Relaxed structures: SiGe

In SiGe, one Si atom in 16 was replaced by Al, Ga or Sb. All runs used one cell of 32 atoms, in which the atoms and the lattice relaxed.

Ga substituting for Si in SiGe (F-43m), 1 in 16, relaxed in PBEsol (GPAW):
{"group": "I-43m", "cell": {"a": 11.129}, "sites": [["Ga", "2a", 0, 0, 0], ["Ge", "8c", 0.1263, 0.1263, 0.8737], ["Ge", "24g", 0.1243, 0.1243, 0.3744], ["Si", "6b", 0, 0, 0.5], ["Si", "24g", 0.0014, 0.2505, 0.7495]]}

Sb substituting for Si in SiGe (F-43m), 1 in 16, relaxed in PBEsol (GPAW):
{"group": "I-43m", "cell": {"a": 11.168}, "sites": [["Ge", "8c", 0.136, 0.136, 0.864], ["Ge", "24g", 0.1239, 0.1239, 0.3753], ["Sb", "2a", 0, 0, 0], ["Si", "6b", 0, 0, 0.5], ["Si", "24g", 0.0015, 0.2527, 0.2527]]}
